Relaxed structures: Si7C3Ge4

Hydrostatic pressure was applied to Si7C3Ge4. The atoms and the lattice relaxed at each pressure.

Si7C3Ge4 (Imm2), relaxed in LDA (CP2K):
{"group": "Imm2", "cell": {"a": 3.493, "b": 3.497, "c": 35.172}, "sites": [["C", "2a", 0, 0, 0.0411], ["C", "2a", 0, 0, 0.5939], ["C", "2a", 0, 0, 0.9011], ["Ge", "2a", 0, 0, 0.1641], ["Ge", "2a", 0, 0, 0.331], ["Ge", "2a", 0, 0, 0.4711], ["Ge", "2a", 0, 0, 0.7475], ["Si", "2b", 0, 0.5, 0.0131], ["Si", "2b", 0, 0.5, 0.1217], ["Si", "2b", 0, 0.5, 0.2895], ["Si", "2b", 0, 0.5, 0.4293], ["Si", "2b", 0, 0.5, 0.5673], ["Si", "2b", 0, 0.5, 0.7056], ["Si", "2b", 0, 0.5, 0.8737]]}

Si7C3Ge4 (Imm2), at 2.5 GPa, relaxed in PBEsol (VASP):
{"group": "Imm2", "cell": {"a": 3.499, "b": 3.505, "c": 35.29}, "sites": [["C", "2b", 0, 0.5, 0.0413], ["C", "2b", 0, 0.5, 0.5934], ["C", "2b", 0, 0.5, 0.9015], ["Ge", "2b", 0, 0.5, 0.1635], ["Ge", "2b", 0, 0.5, 0.3314], ["Ge", "2b", 0, 0.5, 0.4714], ["Ge", "2b", 0, 0.5, 0.7474], ["Si", "2a", 0, 0, 0.0136], ["Si", "2a", 0, 0, 0.1207], ["Si", "2a", 0, 0, 0.2897], ["Si", "2a", 0, 0, 0.4293], ["Si", "2a", 0, 0, 0.567], ["Si", "2a", 0, 0, 0.7052], ["Si", "2a", 0, 0, 0.8746]]}

Si7C3Ge4 (Imm2), at 2.5 GPa, relaxed in LDA (CP2K):
{"group": "Imm2", "cell": {"a": 3.469, "b": 3.473, "c": 34.972}, "sites": [["C", "2a", 0, 0, 0.0411], ["C", "2a", 0, 0, 0.5939], ["C", "2a", 0, 0, 0.9012], ["Ge", "2a", 0, 0, 0.1641], ["Ge", "2a", 0, 0, 0.3311], ["Ge", "2a", 0, 0, 0.4711], ["Ge", "2a", 0, 0, 0.7475], ["Si", "2b", 0, 0.5, 0.0131], ["Si", "2b", 0, 0.5, 0.1215], ["Si", "2b", 0, 0.5, 0.2895], ["Si", "2b", 0, 0.5, 0.4292], ["Si", "2b", 0, 0.5, 0.5672], ["Si", "2b", 0, 0.5, 0.7056], ["Si", "2b", 0, 0.5, 0.8739]]}

Si7C3Ge4 (Imm2), at 5 GPa, relaxed in PBEsol (VASP):
{"group": "Imm2", "cell": {"a": 3.476, "b": 3.482, "c": 35.09}, "sites": [["C", "2b", 0, 0.5, 0.0413], ["C", "2b", 0, 0.5, 0.5934], ["C", "2b", 0, 0.5, 0.9016], ["Ge", "2b", 0, 0.5, 0.1634], ["Ge", "2b", 0, 0.5, 0.3315], ["Ge", "2b", 0, 0.5, 0.4714], ["Ge", "2b", 0, 0.5, 0.7474], ["Si", "2a", 0, 0, 0.0137], ["Si", "2a", 0, 0, 0.1205], ["Si", "2a", 0, 0, 0.2897], ["Si", "2a", 0, 0, 0.4292], ["Si", "2a", 0, 0, 0.567], ["Si", "2a", 0, 0, 0.7052], ["Si", "2a", 0, 0, 0.8748]]}

Si7C3Ge4 (Imm2), at 5 GPa, relaxed in LDA (CP2K):
{"group": "Imm2", "cell": {"a": 3.447, "b": 3.451, "c": 34.787}, "sites": [["C", "2b", 0, 0.5, 0.0411], ["C", "2b", 0, 0.5, 0.5939], ["C", "2b", 0, 0.5, 0.9012], ["Ge", "2b", 0, 0.5, 0.164], ["Ge", "2b", 0, 0.5, 0.3311], ["Ge", "2b", 0, 0.5, 0.4711], ["Ge", "2b", 0, 0.5, 0.7475], ["Si", "2a", 0, 0, 0.0132], ["Si", "2a", 0, 0, 0.1213], ["Si", "2a", 0, 0, 0.2896], ["Si", "2a", 0, 0, 0.4292], ["Si", "2a", 0, 0, 0.5672], ["Si", "2a", 0, 0, 0.7056], ["Si", "2a", 0, 0, 0.874]]}

Si7C3Ge4 (Imm2), at 10 GPa, relaxed in PBEsol (VASP):
{"group": "Imm2", "cell": {"a": 3.436, "b": 3.44, "c": 34.744}, "sites": [["C", "2a", 0, 0, 0.0413], ["C", "2a", 0, 0, 0.5933], ["C", "2a", 0, 0, 0.9016], ["Ge", "2a", 0, 0, 0.1633], ["Ge", "2a", 0, 0, 0.3317], ["Ge", "2a", 0, 0, 0.4714], ["Ge", "2a", 0, 0, 0.7474], ["Si", "2b", 0, 0.5, 0.0138], ["Si", "2b", 0, 0.5, 0.1202], ["Si", "2b", 0, 0.5, 0.2898], ["Si", "2b", 0, 0.5, 0.4291], ["Si", "2b", 0, 0.5, 0.5669], ["Si", "2b", 0, 0.5, 0.7051], ["Si", "2b", 0, 0.5, 0.8751]]}

Si7C3Ge4 (Imm2), at 10 GPa, relaxed in LDA (CP2K):
{"group": "Imm2", "cell": {"a": 3.407, "b": 3.41, "c": 34.462}, "sites": [["C", "2a", 0, 0, 0.041], ["C", "2a", 0, 0, 0.5938], ["C", "2a", 0, 0, 0.9013], ["Ge", "2a", 0, 0, 0.1638], ["Ge", "2a", 0, 0, 0.3313], ["Ge", "2a", 0, 0, 0.4711], ["Ge", "2a", 0, 0, 0.7475], ["Si", "2b", 0, 0.5, 0.0134], ["Si", "2b", 0, 0.5, 0.1211], ["Si", "2b", 0, 0.5, 0.2896], ["Si", "2b", 0, 0.5, 0.429], ["Si", "2b", 0, 0.5, 0.5671], ["Si", "2b", 0, 0.5, 0.7055], ["Si", "2b", 0, 0.5, 0.8744]]}
